Relaxed structures: Fe3PtPdNi

In Fe3PtPdNi, every Fe atom was replaced by Mn, Co or Ru. Each began in the structure of Fe3PtPdNi, and the atoms and the lattice relaxed within its symmetry.

Fe3PtPdNi (Pmm2), spin-polarized, relaxed in PBEsol (SIESTA):
{"group": "Pmm2", "cell": {"a": 2.635, "b": 3.639, "c": 7.857}, "sites": [["Fe", "1a", 0, 0, 0.3325], ["Fe", "1a", 0, 0, 0.6813], ["Fe", "1a", 0, 0, 0.9861], ["Ni", "1d", 0.5, 0.5, 0.8325], ["Pd", "1d", 0.5, 0.5, 0.5081], ["Pt", "1d", 0.5, 0.5, 0.1594]]}

Mn3PtPdNi (Pmm2), spin-polarized, not the ground state, relaxed in PBEsol (SIESTA):
{"group": "Pmm2", "cell": {"a": 2.903, "b": 3.216, "c": 8.778}, "sites": [["Mn", "1a", 0, 0, 0.3338], ["Mn", "1a", 0, 0, 0.6801], ["Mn", "1a", 0, 0, 0.986], ["Ni", "1d", 0.5, 0.5, 0.8334], ["Pd", "1d", 0.5, 0.5, 0.5069], ["Pt", "1d", 0.5, 0.5, 0.1598]]}

Co3PtPdNi (Pmm2), spin-polarized, relaxed in PBEsol (SIESTA):
{"group": "Pmm2", "cell": {"a": 2.597, "b": 3.613, "c": 7.719}, "sites": [["Co", "1a", 0, 0, 0.3325], ["Co", "1a", 0, 0, 0.6815], ["Co", "1a", 0, 0, 0.9853], ["Ni", "1d", 0.5, 0.5, 0.8326], ["Pd", "1d", 0.5, 0.5, 0.5086], ["Pt", "1d", 0.5, 0.5, 0.1595]]}

Ru3PtPdNi (Pmm2), relaxed in PBEsol (SIESTA):
{"group": "Pmm2", "cell": {"a": 2.661, "b": 3.805, "c": 7.935}, "sites": [["Ni", "1d", 0.5, 0.5, 0.8325], ["Pd", "1d", 0.5, 0.5, 0.5079], ["Pt", "1d", 0.5, 0.5, 0.1605], ["Ru", "1a", 0, 0, 0.3341], ["Ru", "1a", 0, 0, 0.6795], ["Ru", "1a", 0, 0, 0.9856]]}

Ru3PtPdNi (Pmm2), held on the lattice of Fe3PtPdNi, relaxed in PBE (VASP):
{"group": "Pmm2", "cell": {"a": 2.671, "b": 3.695, "c": 7.973}, "sites": [["Ni", "1d", 0.5, 0.5, 0.8324], ["Pd", "1d", 0.5, 0.5, 0.5082], ["Pt", "1d", 0.5, 0.5, 0.16], ["Ru", "1a", 0, 0, 0.3345], ["Ru", "1a", 0, 0, 0.68], ["Ru", "1a", 0, 0, 0.9849]]}

Ru3PtPdNi (Pmm2), held on the lattice of Fe3PtPdNi, relaxed in PBEsol (SIESTA):
{"group": "Pmm2", "cell": {"a": 2.634, "b": 3.639, "c": 7.856}, "sites": [["Ni", "1d", 0.5, 0.5, 0.8322], ["Pd", "1d", 0.5, 0.5, 0.508], ["Pt", "1d", 0.5, 0.5, 0.1602], ["Ru", "1a", 0, 0, 0.335], ["Ru", "1a", 0, 0, 0.6788], ["Ru", "1a", 0, 0, 0.9857]]}
